Magnetic moments of RbNiPbO4 (Pnma)

The starting structure is that of KPbVO4 (Pnma), with V replaced by Ni, and K replaced by Rb.

Method
VASP relaxed the atoms and the lattice in PBE+U, with PBE PAW potentials (O, Ni_pv, Rb_sv, Pb_d), a 520 eV cutoff, Gaussian smearing of 0.05 eV, U = 6.2 eV on Ni d and 3×4×3 k-points along the computed cell's own vectors. r2SCAN was run once at that geometry, with no U, from the same starting spins. The spins are collinear and spin–orbit coupling is left out, so no moment has an orbital part. An atom's moment is the part within a sphere round it, so the atoms' moments needn't add up to the cell's. In a test, such moments on V to Ni lay typically 0.2 to 0.4 μB from measured ordered moments. In a test, a search of spin orders like the one below ended with antiparallel spins for three in four known antiferromagnets, and with parallel ones for seven in eight ferromagnets.

Computing times, on virtual CPUs of a shared Intel Xeon server
Method | k-points | Work | Runs | Total CPU time
PBE+U (VASP) | 3×4×3 | 1 cell of 28 atoms, relaxed | 30 | 29 h
r2SCAN (VASP) | 3×4×3 | 1 cell of 28 atoms, fixed geometry | 1 | 2 h
A total includes any relaxation, mostly from another method's geometry, and further runs for band edges, spin states, other properties or references, whose cells and meshes can differ.

A machine-learned potential finds that the relaxed structure, once disturbed, distorts and gains about 20 meV per atom or more. The atoms moved far, or the cell changed much in shape, as it relaxed. So its bonds may not be those of the starting structure. The PBE+U formation energy is against the pure elements, each relaxed by the same method but with no U on Ni. It includes the fitted corrections of Wang et al. (2021) that the Materials Project uses: −0.687 eV for each O and −2.541 eV for each Ni. In a test on known compounds, such values lay typically 0.05 eV per atom from measured enthalpies, and over 0.18 in one case of ten. It doesn't show whether the crystal is stable against other compounds.

Structure
The crystal is orthorhombic (Pnma). Its 28-atom cell in fractional coordinates:
a, b, c = 7.839, 6.479, 9.779 Å; α, β, γ = 90°, 90°, 90°
O 0.0497 0.25 0.5453
O 0.9503 0.75 0.4547
O 0.5497 0.25 0.9547
O 0.4503 0.75 0.0453
O 0.6412 0.75 0.3557
O 0.3588 0.25 0.6443
O 0.1412 0.75 0.1443
O 0.8588 0.25 0.8557
O 0.6872 0.5262 0.641
O 0.3128 0.0262 0.359
O 0.1872 0.9738 0.859
O 0.8128 0.4738 0.141
O 0.3128 0.4738 0.359
O 0.6872 0.9738 0.641
O 0.8128 0.0262 0.141
O 0.1872 0.5262 0.859
Ni 0.7392 0.75 0.5385
Ni 0.2608 0.25 0.4615
Ni 0.2392 0.75 0.9615
Ni 0.7608 0.25 0.0385
Rb 0.7244 0.25 0.3914
Rb 0.2756 0.75 0.6086
Rb 0.2244 0.25 0.1086
Rb 0.7756 0.75 0.8914
Pb 0.8932 0.75 0.2409
Pb 0.1068 0.25 0.7591
Pb 0.3932 0.75 0.2591
Pb 0.6068 0.25 0.7409

Spin moments in μB, in the same order of atoms:
PBE+U: −0.22 0.22 −0.22 0.22 −0.01 0.01 −0.01 0.01 0.18 −0.18 0.18 −0.18 −0.18 0.18 −0.18 0.18 1.98 −1.98 1.98 −1.98 0.00 0.00 0.00 0.00 −0.02 0.02 −0.02 0.02
r2SCAN: −0.27 0.27 −0.27 0.27 0.01 −0.01 0.01 −0.01 0.22 −0.22 0.22 −0.22 −0.22 0.22 −0.22 0.22 1.80 −1.80 1.80 −1.80 0.00 0.00 0.00 0.00 −0.03 0.03 −0.03 0.03

Results
Property | Method and value
Net spin moment of the 28-atom cell | PBE+U gives 0.00 μB, r2SCAN gives 0.00 μB
Formation energy | PBE+U gives −1.142 eV/atom
Volume | PBE+U gives 17.74 Å³ per atom

In PBE+U the state given has antiparallel spins that cancel, and a gap at the computed k-points. Its spins started with sizes of 1 μB on Ni. The crystal was first relaxed from a start with parallel spins, and two other patterns of signs were then tried at that geometry. The lower lay 22 meV per atom of Ni below the first state, so it was relaxed in its turn and is the one given. The first had parallel spins, with a net moment of 12.00 μB for this cell. An order that wasn't tried may lie lower. The relaxation kept the symmetry of the atoms and their starting spins. Any distortions of under 0.02 Å were then averaged out.